Cu2GeSe3 (Cm)

Cu2GeSe3 was built from Cu2GeSe3 (Imm2) by rearranging the Cu and Ge atoms into a pattern of space group Cm.

PBEsol: plane-wave DFT (GPAW), gave the structure
SevenNet-l3i5: machine-learned potential, relaxed for itself

Computing times, on virtual CPUs of a shared server
Method | k-points | One run
PBEsol (GPAW) | 6×6×5 | 5.6 min on 8 CPUs
SCAN (VASP) | 6×6×5 | not given
HSE06 (VASP) | 3×3×3 | not given
SevenNet-l3i5 | n/a | 1.3 s on 1 CPU
One run is the wall time to compute the 12-atom cell from scratch, at fixed geometry with those k-points, plus any analysis of its bands, orbitals and charges, which differs between methods.

The density of states is a broadened average over interpolated bands, and can be 20% or more from the value at the Fermi level itself.

The crystal is monoclinic (Cm). Its primitive cell in POSCAR format:
Cu2GeSe3
1.0
2.0517 -5.8818 2.8032
-1.9189 -5.9264 -2.8032
3.8716 0.0435 -5.5364
Cu Ge Se
4 2 6
Direct
0.8122 0.522 0.3868
0.2941 0.0401 0.8554
0.4665 0.1979 0.3885
0.1363 0.8678 0.3885
0.9595 0.7071 0.8509
0.6271 0.3748 0.8509
0.8299 0.8354 0.4717
0.3468 0.3125 0.0084
0.6664 0.6679 0.0071
0.1715 0.1627 0.4862
0.4988 0.5043 0.4717
0.0217 0.9875 0.0084

At 0 K, SevenNet-l3i5 finds no imaginary vibration at the zone centre. In PBEsol another ordering, of space group Imm2, lies 53 meV/atom lower.

Formation energy (eV/atom): PBEsol gives −0.179, SevenNet-l3i5 gives −0.205
Volume per atom (Å³): PBEsol gives 21.50, SevenNet-l3i5 gives 22.42
Bulk modulus (GPa): SevenNet-l3i5 gives 56
Density of states within 0.4 eV of E_F (states/eV per atom): PBEsol gives 0.40

It has no band gap in PBEsol, and the states at the Fermi level are mainly Cu d and Se p.

A sample of this composition has been made, with a cell that fits Cc (Dugarte-Dugarte et al., 2021).